Computed properties of NaInBr4 (R-3m)

NaInBr4 was built from NaInF4 (R-3m; itself made from CaF2 by substitution) by replacing F by Br.

Method
The geometry is from PBE (VASP, 520 eV cutoff) under symmetry constraints. Single-point runs followed with the hybrid PBE0@PBE (GPAW). Values from the machine-learned potential PET-MAD-S 1.6 follow a separate relaxation.

Computing times, on virtual CPUs of a shared server
Method | k-points | One run
PBE (VASP) | 6×6×6 | not given
PBE0@PBE (GPAW) | 4×4×4 | 4 min on 4 CPUs
PET-MAD-S 1.6 | n/a | under 1 s on 1 CPU
One run is the wall time to compute the 6-atom cell from scratch, at fixed geometry with those k-points, plus any analysis of its bands, orbitals and charges, which differs between methods.

A machine-learned potential finds that this structure, once disturbed, distorts and gains at least 204 meV per atom. The formation energy's elemental references include the Br2 molecule. In PBE, the valence edge lies off the points of symmetry and was only roughly located, which at times puts the hole mass 10% or more off.

Structure
The crystal is trigonal (R-3m). Its primitive cell in POSCAR format:
NaInBr4
1.0
-5.4196 0 0
2.7098 -4.6935 0
2.7098 1.5645 7.1913
Br Na In
4 1 1
Direct
0.2847 0.1423 0.427
0.7614 0.3807 0.1421
0.2386 0.6193 0.8579
0.7153 0.8577 0.573
0 0 0
0 0.5 0.5

Na has 8 Br at 3.07 to 3.29 Å; In has 8 Br at 2.57 to 3.17 Å.

Properties
Property | Method and value
Band gap (eV) | PBE gives 0.63, PBE0@PBE gives 2.17
Formation energy (eV/atom) | PBE gives −0.963, PET-MAD-S 1.6 gives −1.184
Volume per atom (Å³) | PBE gives 30.49, PET-MAD-S 1.6 gives 28.87
Harmonic-mean electron mass (m_e) | PBE gives 0.309
Harmonic-mean hole mass (m_e) | PBE gives 2.21

In PBE the gap is indirect; the valence edge is mainly Br p; the conduction edge is mainly Br p and In s.

Stability
At 0 K, PET-MAD-S 1.6 finds it unstable against strain.